Computed properties of Y3CoTe (P21/m)

The starting structure is a calculated one from the Alexandria database (agm005761672).

The geometry is from r2SCAN (500 eV cutoff) under symmetry constraints. Values from the hybrid HSE06 and PBEsol follow a separate relaxation.

Computing times, on virtual CPUs of a shared Intel Xeon server
Method | k-points | One run
r2SCAN | 4×8×4 | 4 min on 2 CPUs
PBEsol | 4×8×4 | 3.1 min on 1 CPU
r2SCAN+rVV10 | 4×8×4 | 5.5 min on 2 CPUs
HSE12s | 4×8×4 | 3.1 min on 16 CPUs
HSE06 | 4×8×4 | 3.3 min on 12 CPUs
PBEsol+DMFT (w2dynamics) | 10×4×4 | not given
One run is the wall time to compute the 10-atom cell from scratch, at fixed geometry with those k-points, plus any analysis of its bands, orbitals and charges, which differs between methods. DMFT's k-points and times are for primitive cells, which can have fewer atoms, and one run covers its bands and all the iterations of its loop.

The properties listed below are for a state with no moment on Co. HSE06 tends to make a metal's bands too wide and its moments too large, so a GGA is often nearer to measurement. The density of states is a broadened average over interpolated bands, and can be 20% or more from the value at the Fermi level itself. The k-mesh alone can make changes of about 3% in the density of states, so its trend here is hardly resolved.

The crystal is monoclinic (P21/m). Its primitive cell in JSON:
{"lattice_angstrom": [[0.0, 8.1472, -0.0201], [3.9012, 0.0, 0.0], [0.0, -2.3533, -8.1811]], "species": ["Co", "Co", "Y", "Y", "Y", "Y", "Y", "Y", "Te", "Te"], "fractional": [[0.055, 0.75, 0.5725], [0.945, 0.25, 0.4275], [0.0623, 0.75, 0.2467], [0.9377, 0.25, 0.7533], [0.3083, 0.75, 0.9388], [0.6917, 0.25, 0.0612], [0.6912, 0.75, 0.4027], [0.3088, 0.25, 0.5973], [0.6158, 0.75, 0.7553], [0.3842, 0.25, 0.2447]]}

Method | Formation energy (eV/atom) | Volume per atom (Å³) | Density of states at E_F (states/eV per atom) | Highest phonon at Γ (cm⁻¹)
r2SCAN | −0.678 | 26.02 | 0.63 | n/a
HSE06 | −0.599 | 25.90 | 0.39 | n/a
PBEsol | −0.679 | 24.83 | 0.81 | 209

It has no band gap in r2SCAN, and the states at the Fermi level are mainly Y d and Co d. It has none in HSE12s or HSE06 either. Dynamical mean-field theory (PBEsol+DMFT in w2dynamics; U = 7.3 eV and J = 0.88 eV on Co d; a static U of 2 eV on Te p) describes the paramagnet at 600 K. Such results depend on U and J, and some true Mott insulators stay metals. The paramagnet is a Fermi liquid. It has a mass enhancement of 1.1 and no large unscreened d moment.

At 0 K, PBEsol finds no imaginary vibration at the zone centre.